Relaxed structures: GaAl2PAs2

In GaAl2PAs2, one As atom in 8 (next to 4 Al) was replaced by Si, S or Ge. All runs used one cell of 24 atoms, in which the atoms and the lattice relaxed.

Si substituting for As (next to 4 Al) in GaAl2PAs2 (P3m1), 1 in 8, relaxed in PBEsol (VASP):
{"group": "P3m1", "cell": {"a": 7.895, "c": 9.789}, "sites": [["Al", "1a", 0, 0, 0.9939], ["Al", "1c", "2/3", "1/3", 0.3325], ["Al", "3d", 0.1644, 0.3288, 0.3361], ["Al", "3d", 0.5006, 0.0012, 0.993], ["As", "1c", "2/3", "1/3", 0.5832], ["As", "3d", 0.0012, 0.5006, 0.2454], ["As", "3d", 0.1675, 0.335, 0.5867], ["Ga", "1b", "1/3", "2/3", 0.6786], ["Ga", "3d", 0.3346, 0.1673, 0.6745], ["P", "1b", "1/3", "2/3", 0.9191], ["P", "3d", 0.3339, 0.1669, 0.9149], ["Si", "1a", 0, 0, 0.2415]]}

S substituting for As (next to 4 Al) in GaAl2PAs2 (P3m1), 1 in 8, relaxed in PBEsol (VASP):
{"group": "P3m1", "cell": {"a": 7.912, "c": 9.611}, "sites": [["Al", "1a", 0, 0, 0.9943], ["Al", "1c", "2/3", "1/3", 0.3377], ["Al", "3d", 0.0025, 0.5013, 0.9897], ["Al", "3d", 0.1673, 0.3347, 0.3316], ["As", "1c", "2/3", "1/3", 0.5921], ["As", "3d", 0.1648, 0.3296, 0.5849], ["As", "3d", 0.5013, 0.0026, 0.245], ["Ga", "1b", "1/3", "2/3", 0.6667], ["Ga", "3d", 0.3321, 0.166, 0.6763], ["P", "1b", "1/3", "2/3", 0.9133], ["P", "3d", 0.3316, 0.1658, 0.9221], ["S", "1a", 0, 0, 0.2473]]}

Ge substituting for As (next to 4 Al) in GaAl2PAs2 (P3m1), 1 in 8, relaxed in PBEsol (VASP):
{"group": "P3m1", "cell": {"a": 7.899, "c": 9.798}, "sites": [["Al", "1a", 0, 0, 0.9916], ["Al", "1c", "2/3", "1/3", 0.3327], ["Al", "3d", 0.1655, 0.331, 0.3371], ["Al", "3d", 0.5006, 0.0011, 0.9929], ["As", "1c", "2/3", "1/3", 0.583], ["As", "3d", 0.0008, 0.5004, 0.2453], ["As", "3d", 0.1676, 0.3353, 0.5873], ["Ga", "1b", "1/3", "2/3", 0.6792], ["Ga", "3d", 0.335, 0.1675, 0.6741], ["Ge", "1a", 0, 0, 0.2405], ["P", "1b", "1/3", "2/3", 0.9195], ["P", "3d", 0.3343, 0.1672, 0.9144]]}
